Tetragonal IrRu3Ni4Al8 from first principles

This crystal was built from RuNiAl2 (P4/mmm; itself made from NiAl by substitution) by replacing 25% of the Ru by Ir in an ordered pattern.

Method
The geometry is from PBEsol (VASP, 450 eV cutoff) under symmetry constraints. Values from the machine-learned potential MACE-MPA-0 follow a separate relaxation.

Computing times, on virtual CPUs of a shared server
Method | k-points | One run
PBEsol (VASP) | 7×7×7 | 2.5 min on 4 CPUs
MACE-MPA-0 | n/a | under 1 s on 1 CPU
One run is the wall time to compute the 16-atom cell from scratch, at fixed geometry with those k-points, plus any analysis of its bands, orbitals and charges, which differs between methods.

The density of states is a broadened average over interpolated bands, and can be 20% or more from the value at the Fermi level itself. The properties listed below are for a state with no moment on Ni.

Structure
data_IrRu3Ni4Al8
_symmetry_space_group_name_H-M 'I4/mmm'
_symmetry_Int_Tables_number 139
_cell_length_a 5.951
_cell_length_b 5.951
_cell_length_c 11.33
_cell_angle_alpha 90
_cell_angle_beta 90
_cell_angle_gamma 90
loop_
_atom_site_label
_atom_site_fract_x
_atom_site_fract_y
_atom_site_fract_z
Al1 0.2527 0.2527 0.1265
Ni1 0 0 0.2474
Ni2 0 0.5 0.25
Ir1 0 0 0
Ru1 0 0.5 0
Ru2 0 0 0.5

Properties
Method | Formation energy (eV/atom) | Volume per atom (Å³) | Bulk modulus (GPa) | Density of states within 0.4 eV of E_F (states/eV per atom)
PBEsol | −0.737 | 12.54 | n/a | 0.31
MACE-MPA-0 | −0.735 | 12.88 | 185 | n/a

It has no band gap in PBEsol.

Stability
At 0 K, MACE-MPA-0 finds no imaginary vibration in a supercell of 64 atoms. Its PBEsol energy of mixing from RuNiAl2 and IrNiAl2 in the P4/mmm structure is −14 meV/atom.